Mg3Zn3S2Se4 (Cm)

This crystal was built from Cd3Zn3S2Se4 (Cm; itself made from CdSe by substitution) by replacing Cd by Mg.

Method
HSE06: hybrid DFT (VASP), gave the structure
r2SCAN: meta-GGA DFT (VASP), relaxed for itself
MACE-MPA-0: machine-learned potential, relaxed for itself
PBEsol: plane-wave DFT (VASP), relaxed for itself

Computing times, on virtual CPUs of a shared Intel Xeon server
Method | k-points | One run
HSE06 (VASP) | 3×3×2 | 5.6 min on 8 CPUs
PBEsol (VASP) | 6×6×3 | 4.9 min on 1 CPU
r2SCAN (VASP) | 6×6×3 | 4 min on 6 CPUs
HSEsol (VASP) | 3×3×2 | 3.5 min on 8 CPUs
MACE-MPA-0 | n/a | under 1 s on 1 CPU
One run is the wall time to compute the 12-atom cell from scratch, at fixed geometry with those k-points, plus any analysis of its bands, orbitals and charges, which differs between methods. Semilocal runs correct the energies, forces and stresses of HSE06 (VASP) for a coarse k-mesh, and a single run's time leaves them out.

The formation energy's elemental references include the S8 molecule. The HSE06 k-mesh is coarse, which can put its gap about 0.1 eV off.

Properties
Property | HSE06 | r2SCAN | MACE-MPA-0 | PBEsol
Band gap (eV) | 3.05 | 2.57 | n/a | 1.89
Formation energy (eV/atom) | −1.174 | −1.205 | −1.026 | −0.991
Volume per atom (Å³) | 23.50 | 23.27 | 24.20 | 23.07
Bulk modulus (GPa) | n/a | n/a | 53 | n/a
Harmonic-mean electron mass (m_e) | n/a | 0.190 | n/a | 0.158
Harmonic-mean hole mass (m_e) | n/a | 0.56 | n/a | 0.46

In HSE06 the gap is direct; the valence edge is mainly Se p; the conduction edge is mainly Zn s and Se s.

Stability
At 0 K, MACE-MPA-0 finds no imaginary vibration in a supercell of 24 atoms.

Structure
The crystal is monoclinic (Cm). Its primitive cell in fractional coordinates:
a, b, c = 4.056, 7.752, 9.625 Å; α, β, γ = 104.55°, 90°, 105.17°
S 0.176 0.352 0.484
S 0.5704 0.1408 0.7648
Zn 0.4511 0.9022 0.886
Zn 0.3902 0.7803 0.2737
Zn 0.111 0.2221 0.2325
Se 0.8534 0.7067 0.8187
Se 0.2355 0.471 0.1061
Se 0.5163 0.0326 0.1518
Se 0.902 0.804 0.4231
Mg 0.7203 0.4406 0.9443
Mg 0.0554 0.1108 0.6162
Mg 0.7702 0.5403 0.547